Computed properties of Mg2Mn3Ga (R-3m)

This crystal was derived from Mg2Co3Ga (R-3m) by replacing Co by Mn.

How was it computed?
r2SCAN: meta-GGA DFT (our DFT code), gave the structure
HSE06: hybrid DFT (our DFT code), relaxed for itself
PBEsol: plane-wave DFT (our DFT code), relaxed for itself
PET-OMat-S: machine-learned potential, relaxed for itself

Computing times, on virtual CPUs of a shared Intel Xeon server
Method | k-points | One run
r2SCAN (our DFT code) | 9×9×9 | 43 s on 1 CPU
PBEsol (our DFT code) | 9×9×9 | 40 s on 1 CPU
SCAN (VASP) | 9×9×9 | not given
HSE06 (our DFT code) | 7×7×7 | 64 s on 4 CPUs
HSE03 (our DFT code) | 7×7×7 | 58 s on 4 CPUs
PET-OMat-S | n/a | under 1 s on 1 CPU
PBEsol+DMFT (w2dynamics) | 10×10×10 | not given
One run is the wall time to compute the 6-atom cell from scratch, at fixed geometry with those k-points, plus any analysis of its bands, orbitals and charges, which differs between methods. DMFT's k-points and times are for primitive cells, which can have fewer atoms, and one run covers its bands and all the iterations of its loop.

The properties listed below are for a state with no moment on Mn. The formation energy's elemental references include antiferromagnetic fcc Mn. HSE06 tends to make a metal's bands too wide and its moments too large, so a GGA is often nearer to measurement. The density of states is a broadened average over interpolated bands, and can be 20% or more from the value at the Fermi level itself. A review of the runs doubts the highest phonon at Γ, density of states, formation energy, volume per atom, bulk modulus and shear modulus from r2SCAN (our DFT code), SCAN (VASP), HSE06 (our DFT code) and HSE03 (our DFT code), as a missing or small moment may come from starting with too little spin, or none.

What does the calculation predict?
Property | r2SCAN | HSE06 | PBEsol | PET-OMat-S
Formation energy (eV/atom) | 0.346 | 1.079 | 0.125 | 0.057
Volume per atom (Å³) | 13.73 | 13.72 | 13.58 | 15.99
Bulk modulus (GPa) | n/a | 134 | 143 | 49
Density of states at E_F (states/eV per atom) | 0.90 | 0.52 | 1.07 | n/a
Shear modulus (GPa) | n/a | 65 | 66 | 35
Debye temperature from elasticity (K) | n/a | 470 | 473 | 350
Highest phonon at Γ (cm⁻¹) | 327 | 330 | 330 | 296

It has no band gap in r2SCAN, and the states at the Fermi level are mainly Mn d. It has none in HSE06 or HSE03 either. Dynamical mean-field theory (PBEsol+DMFT in w2dynamics; U = 6 eV and J = 0.76 eV on Mn d) describes the paramagnet at 600 K. Such results depend on U and J. The paramagnet is a metal whose quasiparticles are damped, so its mass enhancement is rough. It has a mass enhancement of 3.2 and unscreened d moments of up to 1.7 μB.

What is known of its stability?
At 0 K, r2SCAN finds no imaginary vibration at the zone centre, though PBEsol finds it unstable, with imaginary vibration at the zone centre (down to 38i cm⁻¹). In r2SCAN it is unstable against its elements.

Where are the atoms?
The crystal is trigonal (R-3m). Its primitive cell in fractional coordinates:
a, b, c = 5.004, 5.004, 5.004 Å; α, β, γ = 56.97°, 56.97°, 56.97°
Mg 0.3792 0.3792 0.3792
Mg 0.6208 0.6208 0.6208
Mn 0 0 0.5
Mn 0.5 0 0
Mn 0 0.5 0
Ga 0 0 0